PdNiGa2 (P4/mmm)

The starting structure is a calculated one from the Alexandria database (agm001134849).

The geometry is from r2SCAN (our DFT code, 500 eV cutoff) under symmetry constraints. Values from PBEsol (our DFT code) follow a separate relaxation.

Computing times, on virtual CPUs of a shared AMD EPYC server
Method | k-points | One run
r2SCAN (our DFT code) | 12×12×6 | 32 s on 1 CPU
r2SCAN (VASP) | 12×12×6 | not given
PBEsol (our DFT code) | 12×12×6 | 24 s on 1 CPU
MS-PBEl (VASP) | 12×12×6 | not given
r2SCAN (our DFT code, second run) | 12×12×6 | 18 s on 1 CPU
HISS (our DFT code) | 10×10×5 | 52 s on 2 CPUs
HSE06 (our DFT code) | 10×10×5 | 49 s on 2 CPUs
RPA@r2SCAN (VASP) | n/a | not given
One run is the wall time to compute the 4-atom cell from scratch, at fixed geometry with those k-points, plus any analysis of its bands, orbitals and charges, which differs between methods. The RPA's time for a cell covers about twenty starts of its program, on the primitive cell and several k-meshes, which count as one run.

The properties listed below are for a state with no moment on Ni. The plasma energy is the unscreened one, from the bands' slopes on the Fermi surface, which was sampled on a fine grid of its own, and not on the k-mesh. It is not the plasmon's energy, which is shifted by transitions between bands. Among metals that have been measured, Drude fits to optical data mostly come within 10% of such values for simple and noble metals. They are up to about 40% lower for transition metals and their compounds, and lower still for strongly correlated ones. The mean over directions is a root mean square. The product ρλ of resistivity and mean free path follows from the Fermi surface alone, which was sampled on a fine grid of its own, and not on the k-mesh. It assumes one mean free path λ for all electrons, and gives neither ρ nor λ by itself. The smaller it is, the less resistivity a thin film's or wire's surfaces add. As a guide to real films it is rough: among metals that have been measured, fits to resistivity against thickness match it for some, and are larger for most, at times tenfold. The mean over directions is a harmonic one.

data_PdNiGa2
_symmetry_space_group_name_H-M 'P4/mmm'
_symmetry_Int_Tables_number 123
_cell_length_a 2.941
_cell_length_b 2.941
_cell_length_c 6.103
_cell_angle_alpha 90
_cell_angle_beta 90
_cell_angle_gamma 90
loop_
_atom_site_label
_atom_site_fract_x
_atom_site_fract_y
_atom_site_fract_z
Ni1 0 0 0
Ga1 0.5 0.5 0.2275
Pd1 0 0 0.5

At 0 K, PBEsol finds no imaginary vibration in a supercell of 128 atoms. The RPA's numerical error is about 5 meV per atom in a crystal with a clear gap and 15 in one without, or at times three times that, so it doesn't resolve smaller differences. Its formation energies count from magnetic elements whose own energies can be 0.1 to 0.2 eV per atom off. In RPA@r2SCAN (VASP), at the r2SCAN geometry, this crystal's formation energy from the elements is −0.490 eV/atom.

Method | Formation energy (eV/atom) | Volume per atom (Å³) | Drude plasma energy (mean over directions), in eV | Resistivity times mean free path, ρλ (mean over directions), in 10⁻¹⁶ Ω m²
r2SCAN | −0.451 | 13.20 | 7.07 | 8.18
PBEsol | −0.496 | 13.10 | 6.89 | 7.84

It has no band gap in r2SCAN. It has none in HISS or HSE06 either.